Relaxed structures: HfZrSi2

Films of HfZrSi2 with (010) faces were cut to different thicknesses. Each has the bulk's composition, and bare surfaces. Indices refer to the conventional cell of the ordered crystal (Pmc21). The in-plane lattice was held at the bulk's, and all atoms relaxed.

HfZrSi2 (Pmc21), relaxed in PBEsol (Quantum ESPRESSO):
{"group": "Pmc2_1", "cell": {"a": 3.765, "b": 5.24, "c": 6.888}, "sites": [["Hf", "2b", 0.5, 0.376, 0.3242], ["Si", "2a", 0, 0.3898, 0.0428], ["Si", "2b", 0.5, 0.1113, 0.9572], ["Zr", "2a", 0, 0.1241, 0.6758]]}

The (010) surface of HfZrSi2 (Pmc21), 5.2 Å film, relaxed in PBEsol (Quantum ESPRESSO):
8
Lattice="6.8879 0 0 0 3.7649 0 0 0 17.0724" pbc="T T F"
Si 0.244 0.941 6.442
Zr 2.272 2.824 6.726
Hf 4.64 0.941 7.915
Si 6.62 2.824 7.854
Hf 1.196 0.941 9.157
Si 3.176 2.824 9.219
Zr 5.716 2.824 10.346
Si 3.688 0.941 10.631

The (010) surface of HfZrSi2 (Pmc21), 10.5 Å film, relaxed in PBEsol (Quantum ESPRESSO):
16
Lattice="6.8879 0 0 0 3.7649 0 0 0 22.3118" pbc="T T F"
Si 0.201 0.941 6.439
Zr 2.267 2.824 6.664
Hf 4.615 0.941 7.893
Si 6.63 2.824 7.865
Si 3.151 2.824 9.137
Hf 1.232 0.941 9.184
Zr 5.71 2.824 10.456
Si 3.746 0.941 10.576
Si 0.302 0.941 11.735
Zr 2.266 2.824 11.856
Hf 4.676 0.941 13.128
Si 6.595 2.824 13.175
Hf 1.171 0.941 14.419
Si 3.186 2.824 14.447
Zr 5.711 2.824 15.648
Si 3.645 0.941 15.873

The (010) surface of HfZrSi2 (Pmc21), 15.7 Å film, relaxed in PBEsol (Quantum ESPRESSO):
24
Lattice="6.8879 0 0 0 3.7649 0 0 0 27.5513" pbc="T T F"
Si 0.199 0.941 6.438
Zr 2.26 2.824 6.657
Hf 4.618 0.941 7.891
Si 6.621 2.824 7.864
Si 3.149 2.824 9.124
Hf 1.23 0.941 9.172
Zr 5.701 2.824 10.47
Si 3.74 0.941 10.563
Si 0.304 0.941 11.727
Zr 2.246 2.824 11.821
Hf 4.657 0.941 13.118
Si 6.602 2.824 13.184
Hf 1.213 0.941 14.433
Si 3.158 2.824 14.367
Zr 5.69 2.824 15.73
Si 3.748 0.941 15.824
Si 0.296 0.941 16.988
Zr 2.257 2.824 17.081
Hf 4.674 0.941 18.379
Si 6.593 2.824 18.428
Hf 1.174 0.941 19.661
Si 3.177 2.824 19.687
Zr 5.704 2.824 20.894
Si 3.643 0.941 21.113
